Relaxed structures: SnGe3Si6

In SnGe3Si6, every Sn atom was replaced by C or Pb. Each began in the structure of SnGe3Si6, and the atoms and the lattice relaxed within its symmetry.

CGe3Si6 (Imm2), relaxed in PBEsol (our DFT code):
{"group": "Imm2", "cell": {"a": 3.75, "b": 3.752, "c": 26.662}, "sites": [["C", "2b", 0, 0.5, 0.8997], ["Ge", "2a", 0, 0, 0.3604], ["Ge", "2a", 0, 0, 0.9389], ["Ge", "2b", 0, 0.5, 0.0978], ["Si", "2a", 0, 0, 0.1515], ["Si", "2a", 0, 0, 0.544], ["Si", "2a", 0, 0, 0.7551], ["Si", "2b", 0, 0.5, 0.3065], ["Si", "2b", 0, 0.5, 0.4929], ["Si", "2b", 0, 0.5, 0.7032]]}

CGe3Si6 (Imm2), relaxed in HSE06 (our DFT code):
{"group": "Imm2", "cell": {"a": 3.754, "b": 3.754, "c": 26.714}, "sites": [["C", "2a", 0, 0, 0.8996], ["Ge", "2a", 0, 0, 0.0979], ["Ge", "2b", 0, 0.5, 0.3602], ["Ge", "2b", 0, 0.5, 0.9391], ["Si", "2a", 0, 0, 0.3063], ["Si", "2a", 0, 0, 0.493], ["Si", "2a", 0, 0, 0.7031], ["Si", "2b", 0, 0.5, 0.1516], ["Si", "2b", 0, 0.5, 0.5441], ["Si", "2b", 0, 0.5, 0.755]]}

CGe3Si6 (Imm2), relaxed in LDA (CP2K):
{"group": "Imm2", "cell": {"a": 3.71, "b": 3.711, "c": 26.421}, "sites": [["C", "2b", 0, 0.5, 0.8997], ["Ge", "2a", 0, 0, 0.3603], ["Ge", "2a", 0, 0, 0.9391], ["Ge", "2b", 0, 0.5, 0.0978], ["Si", "2a", 0, 0, 0.1513], ["Si", "2a", 0, 0, 0.5441], ["Si", "2a", 0, 0, 0.7552], ["Si", "2b", 0, 0.5, 0.3067], ["Si", "2b", 0, 0.5, 0.4928], ["Si", "2b", 0, 0.5, 0.7031]]}

PbGe3Si6 (Imm2), relaxed in PBEsol (our DFT code):
{"group": "Imm2", "cell": {"a": 3.969, "b": 3.975, "c": 28.394}, "sites": [["Ge", "2a", 0, 0, 0.8967], ["Ge", "2b", 0, 0.5, 0.1619], ["Ge", "2b", 0, 0.5, 0.5388], ["Pb", "2a", 0, 0, 0.1004], ["Si", "2a", 0, 0, 0.3023], ["Si", "2a", 0, 0, 0.4912], ["Si", "2a", 0, 0, 0.7095], ["Si", "2b", 0, 0.5, 0.3483], ["Si", "2b", 0, 0.5, 0.7558], ["Si", "2b", 0, 0.5, 0.945]]}

PbGe3Si6 (Imm2), relaxed in HSE06 (our DFT code):
{"group": "Imm2", "cell": {"a": 3.978, "b": 3.979, "c": 28.436}, "sites": [["Ge", "2a", 0, 0, 0.1612], ["Ge", "2a", 0, 0, 0.5395], ["Ge", "2b", 0, 0.5, 0.8969], ["Pb", "2b", 0, 0.5, 0.1004], ["Si", "2a", 0, 0, 0.3485], ["Si", "2a", 0, 0, 0.7554], ["Si", "2a", 0, 0, 0.9454], ["Si", "2b", 0, 0.5, 0.3021], ["Si", "2b", 0, 0.5, 0.4918], ["Si", "2b", 0, 0.5, 0.7089]]}

PbGe3Si6 (Imm2), relaxed in LDA (CP2K):
{"group": "Imm2", "cell": {"a": 3.929, "b": 3.933, "c": 27.941}, "sites": [["Ge", "2a", 0, 0, 0.1601], ["Ge", "2a", 0, 0, 0.5405], ["Ge", "2b", 0, 0.5, 0.8972], ["Pb", "2b", 0, 0.5, 0.1004], ["Si", "2a", 0, 0, 0.3486], ["Si", "2a", 0, 0, 0.7549], ["Si", "2a", 0, 0, 0.9458], ["Si", "2b", 0, 0.5, 0.3019], ["Si", "2b", 0, 0.5, 0.4926], ["Si", "2b", 0, 0.5, 0.708]]}
